Relaxed structures: Al3Ga3PN5

The amount of S in Al3Ga3PN5 was varied, by putting it in place of one N atom (site 4 of 5) in cells of 36 and 12 atoms. In each cell the atoms and the lattice relaxed.

Al3Ga3PN5 (P1), relaxed in r2SCAN (GPAW):
12
Lattice="2.2826 2.3188 4.6313 -4.6073 -2.3142 2.3342 4.5953 -2.3223 2.3024" pbc="T T T"
Al -0.173 -2.445 2.446
N -1.097 -1.117 3.529
N 3.478 -1.142 3.495
N 1.063 1.165 3.484
Ga 2.304 -2.313 4.612
Al -0.009 0.02 4.636
Ga -2.204 -2.17 4.812
N 1.095 -1.185 5.78
P 3.449 1.128 5.787
Al 0.123 -2.483 6.805
N 3.418 -1.153 8.027
Ga 2.151 -2.209 9.152

S substituting for N (site 4 of 5) in Al3Ga3PN5 (P1), 6.67% S, relaxed in PBEsol (VASP):
36
Lattice="-2.2915 -7.0101 -0.0004 2.3088 -0.0062 -7.0302 9.2098 -0.0146 -0.0085" pbc="T T T"
Al 4.592 -2.738 -6.996
Ga 7.056 -4.538 -6.872
Al 4.633 -6.961 -6.698
N 8.109 -5.841 -5.863
N 1.134 -3.527 -5.907
N 8.12 -1.168 -5.906
N 3.511 -5.77 -5.754
N 5.735 -3.575 -5.798
P 3.446 -1.185 -5.832
Al 0.155 -4.807 -4.883
Ga 6.833 -2.247 -4.842
Ga 6.959 -7.009 -4.712
Al 4.638 -4.686 -4.62
Ga 2.429 -6.884 -4.506
Al 2.104 -2.48 -4.536
N 1.101 -5.807 -3.564
N 3.449 -3.526 -3.597
N 5.835 -1.162 -3.552
N 5.746 -5.91 -3.532
P 8.086 -3.542 -3.519
N 1.166 -1.109 -3.476
Ga 4.834 -2.54 -2.555
Al -0.164 -6.789 -2.529
Ga 2.15 -4.548 -2.485
Al 7.068 -0.201 -2.507
Al 6.719 -4.809 -2.222
Ga 0.116 -2.199 -2.171
N -1.2 -5.818 -1.237
P 3.501 -5.826 -1.216
S 3.449 -1.206 -1.219
N 8.008 -1.18 -1.176
N 1.122 -3.549 -1.148
N 5.852 -3.479 -1.105
Ga 6.777 -6.924 -0.134
Ga -0.024 -4.699 -0.015
Al 6.945 -2.322 -0.011

S substituting for N (site 4 of 5) in Al3Ga3PN5 (P1), 6.67% S, relaxed in r2SCAN (GPAW):
36
Lattice="-2.3103 -7.0418 0.0041 2.3278 -0.0017 -7.0577 9.2704 -0.0099 -0.0136" pbc="T T T"
Al 4.625 -2.737 -7.023
Ga 7.101 -4.552 -6.903
Al 4.671 -6.986 -6.73
N 8.172 -5.851 -5.872
N 1.133 -3.535 -5.916
P 3.468 -1.202 -5.853
N 8.174 -1.161 -5.945
N 3.552 -5.796 -5.78
N 5.753 -3.583 -5.825
Al 0.153 -4.818 -4.891
Ga 6.878 -2.251 -4.859
Ga 7.001 -7.031 -4.725
Al 4.667 -4.7 -4.638
Al 2.122 -2.491 -4.552
Ga 2.44 -6.91 -4.53
N 1.082 -5.838 -3.578
N 3.465 -3.543 -3.626
N 5.888 -1.141 -3.558
N 5.778 -5.922 -3.532
P 8.138 -3.558 -3.538
N 1.187 -1.113 -3.49
Ga 4.883 -2.559 -2.578
Al -0.162 -6.832 -2.535
Ga 2.153 -4.563 -2.497
Al 7.113 -0.181 -2.514
Al 6.775 -4.818 -2.236
Ga 0.113 -2.209 -2.184
N -1.206 -5.848 -1.257
P 3.513 -5.853 -1.219
S 3.477 -1.217 -1.222
N 8.04 -1.178 -1.187
N 1.133 -3.553 -1.132
N 5.91 -3.5 -1.104
Ga 6.823 -6.953 -0.133
Ga -0.027 -4.72 -0.007
Al 6.988 -2.33 -0.015

S substituting for N (site 4 of 5) in Al3Ga3PN5 (P1), 20% S, relaxed in PBEsol (VASP):
12
Lattice="-4.7022 2.423 -2.4326 4.6664 2.3963 -2.388 -2.3581 -2.3756 -4.8043" pbc="T T T"
P -1.202 1.287 -8.418
Al -2.402 0.108 -6.858
N 1.151 1.215 -6.036
N -1.297 3.622 -6.026
N -3.497 1.303 -5.876
Ga 0.237 -0.277 -5.039
Al -2.525 2.628 -4.922
Al 2.299 2.085 -4.839
Ga -4.582 0.182 -4.622
S -1.141 1.182 -3.683
N 1.103 1.21 -1.258
Ga -0.165 0.109 -0.162

S substituting for N (site 4 of 5) in Al3Ga3PN5 (P1), 20% S, relaxed in r2SCAN (GPAW):
12
Lattice="-4.7427 2.423 -2.4581 4.7081 2.4192 -2.3929 -2.395 -2.3796 -4.8264" pbc="T T T"
P -1.224 1.302 -8.457
Al -2.437 0.119 -6.908
N -1.341 3.644 -6.057
N 1.162 1.262 -6.049
N -3.507 1.298 -5.894
Ga 0.239 -0.288 -5.08
Al 2.32 2.116 -4.859
Al -2.551 2.631 -4.944
Ga -4.633 0.187 -4.654
S -1.153 1.187 -3.698
N 1.078 1.211 -1.293
Ga -0.169 0.106 -0.154
